Relaxed structures: Pb2HfZrO6

In Pb2HfZrO6, every Pb atom was replaced by Ge, Sn or Ba. Each began in the structure of Pb2HfZrO6, and the atoms and the lattice relaxed within its symmetry.

Ba2HfZrO6 (R-3m), held on the lattice of Pb2HfZrO6, relaxed in PBEsol (Quantum ESPRESSO):
{"group": "R-3m", "cell": {"a": 5.837, "c": 14.518}, "sites": [["Ba", "6c", 0, 0, 0.2499], ["Hf", "3b", 0, 0, 0.5], ["O", "18h", 0.0014, 0.5007, 0.2496], ["Zr", "3a", 0, 0, 0]]}
